Tetragonal Rh8CuNi from first principles

This crystal was built from Rh4Ni (I4/mmm) by making a 2 + 2 superlattice of Ni and Cu (001) planes.

Structure relaxed by r2SCAN in the program VASP. Relaxed separately: PBEsol (VASP) and the machine-learned potential MACE-MPA-0.

Computing times, on virtual CPUs of a shared Intel Xeon server
Method | k-points | One run
r2SCAN (VASP) | 11×11×1 | 6.5 min on 16 CPUs
PBEsol (VASP) | 11×11×1 | 2.8 min on 16 CPUs
MACE-MPA-0 | n/a | under 1 s on 1 CPU
One run is the wall time to compute the 20-atom cell from scratch, at fixed geometry with those k-points, plus any analysis of its bands, orbitals and charges, which differs between methods.

The properties listed below are for a state with no moment on Ni. The density of states is a broadened average over interpolated bands, and can be 20% or more from the value at the Fermi level itself.

Property | r2SCAN | PBEsol | MACE-MPA-0
Formation energy (eV/atom) | 0.038 | 0.038 | 0.030
Volume per atom (Å³) | 13.28 | 13.04 | 13.68
Bulk modulus (GPa) | n/a | n/a | 240
Density of states within 0.4 eV of E_F (states/eV per atom) | n/a | 1.41 | n/a

It has no band gap in r2SCAN.

At 0 K, MACE-MPA-0 finds no imaginary vibration at the zone centre. In r2SCAN it is unstable against its elements.

The crystal is tetragonal (P4/nmm). Its primitive cell in extended XYZ format, in Å:
20
Lattice="2.6877 0 0 0 2.6877 0 0 0 36.7675" pbc="T T T"
Cu 0 0 36.732
Cu 1.344 1.344 9.227
Ni 0 0 18.42
Ni 1.344 1.344 27.54
Rh 0 0 3.639
Rh 0 0 22.027
Rh 1.344 1.344 12.898
Rh 1.344 1.344 31.152
Rh 1.344 1.344 5.553
Rh 1.344 1.344 23.932
Rh 0 0 14.807
Rh 0 0 33.061
Rh 0 0 7.42
Rh 0 0 25.827
Rh 1.344 1.344 16.707
Rh 1.344 1.344 34.923
Rh 1.344 1.344 1.772
Rh 1.344 1.344 20.132
Rh 0 0 11.036
Rh 0 0 29.252